Trigonal Lu4Al3GaO12 from first principles

Lu4Al3GaO12 was modelled from ScAlO3 (R32; itself made from Al2O3 by substitution) by replacing Sc by Lu, then replacing 25% of the Al by Ga in an ordered pattern.

Method
PBE: plane-wave DFT (VASP), gave the structure
HSE06: hybrid DFT (VASP), at the PBE geometry
MACE-MPA-0: machine-learned potential, relaxed for itself

Computing times, on virtual CPUs of a shared server
Method | k-points | One run
PBE (VASP) | 4×4×4 | 3.2 min on 2 CPUs
MS2 (VASP) | 4×4×4 | 5.2 min on 4 CPUs
HSE06 (VASP) | 2×2×2 | 9.1 min on 4 CPUs
MACE-MPA-0 | n/a | under 1 s on 1 CPU
One run is the wall time to compute the 20-atom cell from scratch, at fixed geometry with those k-points, plus any analysis of its bands, orbitals and charges, which differs between methods.

PBE (VASP): With the Lu_3 pseudopotential, Lu's bonds to O and F come out up to about 1% shorter than in all-electron runs with the same functional, and volumes up to 4% smaller.

Structure
data_Lu4Al3GaO12
_symmetry_space_group_name_H-M 'R3'
_symmetry_Int_Tables_number 146
_cell_length_a 5.284
_cell_length_b 5.284
_cell_length_c 28.068
_cell_angle_alpha 90
_cell_angle_beta 90
_cell_angle_gamma 120
loop_
_atom_site_label
_atom_site_fract_x
_atom_site_fract_y
_atom_site_fract_z
O1 0.0556 0.3936 0.1686
O2 0.0037 0.2728 0
O3 0.0009 0.6644 0.2507
O4 0.3311 0.3201 0.0824
Ga1 0 0 0.4467
Al1 0 0 0.9488
Al2 0 0 0.0495
Al3 0 0 0.551
Lu1 0 0 0.1968
Lu2 0 0 0.6948
Lu3 0 0 0.3034
Lu4 0 0 0.8037

Lu has 6 O at 2.11 to 2.33 Å; Al has 6 O at 1.95 to 2.03 Å; Ga has 6 O at 2.02 to 2.13 Å.

Stability
At 0 K, MACE-MPA-0 finds no imaginary vibration in a supercell of 80 atoms.

Properties
Property | Method and value
Band gap (eV) | PBE gives 3.83, HSE06 gives 5.58
Formation energy (eV/atom) | PBE gives −3.074, MACE-MPA-0 gives −3.236
Volume per atom (Å³) | PBE gives 11.31, MACE-MPA-0 gives 11.30
Bulk modulus (GPa) | MACE-MPA-0 gives 185
Harmonic-mean electron mass (m_e) | PBE gives 0.405
Harmonic-mean hole mass (m_e) | PBE gives 1.67

In PBE the gap is indirect; the valence edge is mainly O p.